Relaxed structures: Si2N2O

Shear strain was applied to Si2N2O between [100] and [001]. The strain is the decrease of the right angle between them, in hundredths of a radian. Only the atoms relaxed in the strained cells.

Si2N2O (Cmc21), relaxed in TM (VASP):
{"group": "Cmc2_1", "cell": {"a": 8.904, "b": 5.485, "c": 4.843}, "sites": [["N", "8b", 0.2144, 0.1259, 0.8482], ["O", "4a", 0, 0.2208, 0.441], ["Si", "8b", 0.1757, 0.1524, 0.5008]]}

Si2N2O (Cmc21), +1.2% shear strain between [100] and [001], relaxed in HSE06 (VASP):
{"group": "Cc", "cell": {"a": 8.888, "b": 5.505, "c": 4.856, "beta": 90.69}, "sites": [["N", "4a", 0.2201, 0.1236, 0.6561], ["N", "4a", 0.2798, 0.377, 0.1564], ["O", "4a", 0.0003, 0.206, 0.0481], ["Si", "4a", 0.1772, 0.1501, 0.9993], ["Si", "4a", 0.3226, 0.35, 0.5011]]}

Si2N2O (Cmc21), +1.2% shear strain between [100] and [001], relaxed in PBEsol (GPAW):
{"group": "Cc", "cell": {"a": 8.957, "b": 5.53, "c": 4.878, "beta": 90.69}, "sites": [["N", "4a", 0.2172, 0.1247, 0.6535], ["N", "4a", 0.2828, 0.3758, 0.1539], ["O", "4a", 0.0003, 0.2155, 0.055], ["Si", "4a", 0.1763, 0.1513, 0.9984], ["Si", "4a", 0.3234, 0.3487, 0.5003]]}

Si2N2O (Cmc21), +1.2% shear strain between [100] and [001], relaxed in r2SCAN (VASP):
{"group": "Cc", "cell": {"a": 8.888, "b": 5.501, "c": 4.856, "beta": 90.69}, "sites": [["N", "4a", 0.2186, 0.1243, 0.6551], ["N", "4a", 0.2814, 0.3762, 0.1554], ["O", "4a", 0.0003, 0.21, 0.0508], ["Si", "4a", 0.1768, 0.1506, 0.999], ["Si", "4a", 0.3229, 0.3495, 0.5008]]}

Si2N2O (Cmc21), +1.2% shear strain between [100] and [001], relaxed in TM (VASP):
{"group": "Cc", "cell": {"a": 8.904, "b": 5.485, "c": 4.843, "beta": 90.69}, "sites": [["N", "4a", 0.2144, 0.1261, 0.6516], ["N", "4a", 0.2856, 0.3743, 0.1521], ["O", "4a", 0.0003, 0.2209, 0.0591], ["Si", "4a", 0.1755, 0.1524, 0.9983], ["Si", "4a", 0.3242, 0.3476, 0.5001]]}

Si2N2O (Cmc21), +2.4% shear strain between [100] and [001], relaxed in HSE06 (VASP):
{"group": "Cc", "cell": {"a": 8.888, "b": 5.505, "c": 4.857, "beta": 91.38}, "sites": [["N", "4a", 0.2201, 0.1238, 0.656], ["N", "4a", 0.2798, 0.3772, 0.1566], ["O", "4a", 0.0005, 0.206, 0.0482], ["Si", "4a", 0.1771, 0.1501, 0.9984], ["Si", "4a", 0.3225, 0.35, 0.5019]]}

Si2N2O (Cmc21), +2.4% shear strain between [100] and [001], relaxed in PBEsol (GPAW):
{"group": "Cc", "cell": {"a": 8.957, "b": 5.53, "c": 4.878, "beta": 91.38}, "sites": [["N", "4a", 0.2172, 0.1249, 0.6533], ["N", "4a", 0.2828, 0.376, 0.1541], ["O", "4a", 0.0006, 0.2155, 0.0551], ["Si", "4a", 0.1762, 0.1513, 0.9975], ["Si", "4a", 0.3233, 0.3488, 0.5012]]}

Si2N2O (Cmc21), +2.4% shear strain between [100] and [001], relaxed in r2SCAN (VASP):
{"group": "Cc", "cell": {"a": 8.889, "b": 5.501, "c": 4.856, "beta": 91.38}, "sites": [["N", "4a", 0.2185, 0.1246, 0.6548], ["N", "4a", 0.2814, 0.3765, 0.1556], ["O", "4a", 0.0005, 0.2099, 0.0509], ["Si", "4a", 0.1767, 0.1506, 0.9981], ["Si", "4a", 0.3228, 0.3495, 0.5017]]}

Si2N2O (Cmc21), +2.4% shear strain between [100] and [001], relaxed in TM (VASP):
{"group": "Cc", "cell": {"a": 8.905, "b": 5.485, "c": 4.843, "beta": 91.38}, "sites": [["N", "4a", 0.2144, 0.1263, 0.6513], ["N", "4a", 0.2855, 0.3746, 0.1523], ["O", "4a", 0.0006, 0.2208, 0.0591], ["Si", "4a", 0.1754, 0.1524, 0.9973], ["Si", "4a", 0.3241, 0.3476, 0.5011]]}

Si2N2O (Cmc21), +3.6% shear strain between [100] and [001], relaxed in HSE06 (VASP):
{"group": "Cc", "cell": {"a": 8.889, "b": 5.505, "c": 4.857, "beta": 92.06}, "sites": [["N", "4a", 0.2201, 0.1241, 0.6558], ["N", "4a", 0.2797, 0.3775, 0.1567], ["O", "4a", 0.0008, 0.2058, 0.0484], ["Si", "4a", 0.1769, 0.1501, 0.9974], ["Si", "4a", 0.3224, 0.3501, 0.5028]]}

Si2N2O (Cmc21), +3.6% shear strain between [100] and [001], relaxed in PBEsol (GPAW):
{"group": "Cc", "cell": {"a": 8.958, "b": 5.53, "c": 4.879, "beta": 92.06}, "sites": [["N", "4a", 0.2172, 0.1251, 0.653], ["N", "4a", 0.2827, 0.3763, 0.1542], ["O", "4a", 0.0009, 0.2153, 0.0553], ["Si", "4a", 0.176, 0.1513, 0.9965], ["Si", "4a", 0.3232, 0.3488, 0.5021]]}

Si2N2O (Cmc21), +3.6% shear strain between [100] and [001], relaxed in r2SCAN (VASP):
{"group": "Cc", "cell": {"a": 8.89, "b": 5.501, "c": 4.857, "beta": 92.06}, "sites": [["N", "4a", 0.2185, 0.1248, 0.6546], ["N", "4a", 0.2813, 0.3767, 0.1557], ["O", "4a", 0.0008, 0.2098, 0.051], ["Si", "4a", 0.1766, 0.1506, 0.9971], ["Si", "4a", 0.3227, 0.3496, 0.5026]]}

Si2N2O (Cmc21), +3.6% shear strain between [100] and [001], relaxed in TM (VASP):
{"group": "Cc", "cell": {"a": 8.905, "b": 5.485, "c": 4.844, "beta": 92.06}, "sites": [["N", "4a", 0.2144, 0.1265, 0.6511], ["N", "4a", 0.2855, 0.3748, 0.1525], ["O", "4a", 0.0009, 0.2208, 0.0592], ["Si", "4a", 0.1752, 0.1525, 0.9963], ["Si", "4a", 0.3239, 0.3477, 0.502]]}
